Ca3Ag6SnSi5 (Fmm2)

This crystal was built from CaAg2Si2 (I4/mmm) by replacing 16.7% of the Si by Sn in an ordered pattern.

How was it computed?
Structure relaxed by r2SCAN in our DFT code. Relaxed separately: PBEsol (our DFT code) and the machine-learned potential PET-MAD-S 1.6.

Computing times, on virtual CPUs of a shared AMD EPYC server
Method | k-points | One run
r2SCAN (our DFT code) | 7×7×7 | 3.4 min on 2 CPUs
r2SCAN (VASP) | 7×7×7 | not given
PBEsol (our DFT code) | 7×7×7 | 4 min on 1 CPU
r2SCAN (our DFT code, second run) | 7×7×7 | 2.1 min on 2 CPUs
HISS (our DFT code) | 7×7×7 | 2.2 min on 16 CPUs
HSE06 (our DFT code) | 7×7×7 | 2.6 min on 16 CPUs
PET-MAD-S 1.6 | n/a | under 1 s on 1 CPU
One run is the wall time to compute the 15-atom cell from scratch, at fixed geometry with those k-points, plus any analysis of its bands, orbitals and charges, which differs between methods.

The density of states is a broadened average over interpolated bands, and can be 20% or more from the value at the Fermi level itself.

Where are the atoms?
The crystal is orthorhombic (Fmm2). Its primitive cell in POSCAR format:
Ca3Ag6SnSi5
1.0
0 4.3001 -4.3001
5.352 -2.15 2.15
0 -8.6528 -4.3527
Sn Si Ca Ag
1 5 3 6
Direct
0.2789 0.2244 0.3333
0.6043 0.213 0.9955
0.9421 0.213 0.6712
0.0426 0.7518 0.3333
0.391 0.7857 0.9964
0.728 0.7857 0.6703
0.997 0.9993 0.9947
0.3357 0.9993 0.672
0.6592 0.9851 0.3333
0.2541 0.5113 0.5162
0.5906 0.5113 0.1505
0.916 0.4986 0.8333
0.0712 0.5113 0.1505
0.416 0.4986 0.8333
0.7735 0.5113 0.5162

What does the calculation predict?
Property | Method and value
Formation energy (eV/atom) | r2SCAN gives −0.287, PBEsol gives −0.336, PET-MAD-S 1.6 gives −0.283
Volume per atom (Å³) | r2SCAN gives 19.95, PBEsol gives 19.41, PET-MAD-S 1.6 gives 19.95
Bulk modulus (GPa) | PET-MAD-S 1.6 gives 75
Density of states within 0.4 eV of E_F (states/eV per atom) | r2SCAN gives 0.29, PBEsol gives 0.30

It has no band gap in r2SCAN. It has none in HISS or HSE06 either.

What is known of its stability?
At 0 K, PET-MAD-S 1.6 finds no imaginary vibration in a supercell of 60 atoms. Its r2SCAN energy of mixing from CaAg2Si2 and CaAg2Sn2 in the I4/mmm structure is +15 meV/atom.